Relaxed structures: Li2GeS3

Shear strain was applied to Li2GeS3 between [001] and [010]. The strain is the decrease of the right angle between them, in hundredths of a radian. Only the atoms relaxed in the strained cells.

Li2GeS3 (Cc), +1.12% shear strain between [001] and [010], relaxed in PBE:
12
Lattice="0.8379 -5.9813 3.2117 0.9049 5.991 3.2117 -6.4887 -0.0363 0.0005" pbc="T T T"
Li -5.372 -1.133 0.676
Li -2.113 1.079 0.683
S -5.478 -5.041 3.1
S -2.175 5.005 3.103
S -2.261 -2.791 3.215
S -5.492 2.758 3.207
S 0.794 -0.868 3.268
S -2.449 0.862 3.269
Li -4.5 -3.035 4.018
Li -1.234 2.996 4.025
Ge -1.376 -1.007 4.131
Ge -4.619 0.973 4.128

Li2GeS3 (Cc), +2.25% shear strain between [001] and [010], relaxed in PBE:
12
Lattice="0.8041 -5.9763 3.2117 0.9387 5.9959 3.2117 -6.4887 -0.073 0.0005" pbc="T T T"
Li -5.38 -1.171 0.672
Li -2.105 1.06 0.687
S -5.507 -5.068 3.098
S -2.145 4.997 3.105
S -2.268 -2.798 3.22
S -5.486 2.732 3.203
S 0.793 -0.862 3.267
S -2.448 0.851 3.269
Li -4.51 -3.065 4.015
Li -1.223 2.986 4.029
Ge -1.376 -1.015 4.132
Ge -4.618 0.946 4.126

Li2GeS3 (Cc), +3.38% shear strain between [001] and [010], relaxed in PBE:
12
Lattice="0.7702 -5.9714 3.2117 0.9725 6.0009 3.2117 -6.4887 -0.1097 0.0005" pbc="T T T"
Li -5.388 -1.208 0.667
Li -2.097 1.042 0.691
S -5.537 -5.096 3.096
S -2.116 4.989 3.106
S -2.274 -2.805 3.225
S -5.48 2.706 3.199
S 0.792 -0.856 3.267
S -2.447 0.839 3.269
Li -4.521 -3.095 4.012
Li -1.213 2.976 4.033
Ge -1.377 -1.023 4.134
Ge -4.618 0.919 4.125
